Computed properties of NbTiGe (I4/mmm)

This crystal was derived from NbNiGe (I4/mmm) by replacing Ni by Ti.

How was it computed?
The geometry is from r2SCAN (500 eV cutoff) under symmetry constraints. Values from the hybrid HSE06 follow a separate relaxation.

Computing times, on virtual CPUs of a shared AMD EPYC server
Method | k-points | One run
r2SCAN | 11×11×11 | 57 s on 1 CPU
r2SCAN+rVV10 | 11×11×11 | 54 s on 1 CPU
HSE06 | 9×9×9 | 37 s on 8 CPUs
One run is the wall time to compute the 6-atom cell from scratch, at fixed geometry with those k-points, plus any analysis of its bands, orbitals and charges, which differs between methods.

The plasma energy is the unscreened one, from the bands' slopes on the Fermi surface, which was sampled on a fine grid of its own, and not on the k-mesh. It is not the plasmon's energy, which is shifted by transitions between bands. Among metals that have been measured, Drude fits to optical data mostly come within 10% of such values for simple and noble metals. They are up to about 40% lower for transition metals and their compounds, and lower still for strongly correlated ones. The mean over directions is a root mean square, and can be far from the value in any one direction: here the values in the basal plane and along c differ by a factor of up to 1.7. The resistivity is only the part that phonons cause in a perfect, ordered crystal, by the Boltzmann equation with harmonic phonons and no thermal expansion. In tests, half of 74 compounds measured 1.1 to 2 times r2SCAN's value, or 1.2 to 2.1 times PBEsol's, in part from their defects. A quarter measured more, carbides often several times as much, and a few about a third less than was computed. The mean over directions is the inverse of the mean conductivity, and is near a polycrystal's value. HSE06 tends to make a metal's bands too wide and its moments too large, so a GGA is often nearer to measurement.

What does the calculation predict?
Property | r2SCAN | HSE06
Formation energy (eV/atom) | −0.566 | −0.593
Volume per atom (Å³) | 16.36 | 16.20
Resistivity from phonons at 300 K (mean over directions), in μΩ cm | 25.3 | n/a
Drude plasma energy (mean over directions), in eV | 3.84 | n/a

It has no band gap in r2SCAN, and the states at the Fermi level are mainly Ti d and Nb d. It has none in HSE06 either.

What is known of its stability?
At 0 K, r2SCAN finds no imaginary vibration in a supercell of 384 atoms.

Where are the atoms?
The crystal is tetragonal (I4/mmm). Its primitive cell in extended XYZ format, in Å:
6
Lattice="-3.6682 0 0 0 3.6682 0 1.8341 -1.8341 -7.2969" pbc="T T T"
Ti 0 1.834 0
Ti -1.834 0 0
Ge -1.834 1.834 -1.95
Ge 0 0 -5.347
Nb -1.834 1.834 -4.654
Nb 0 0 -2.642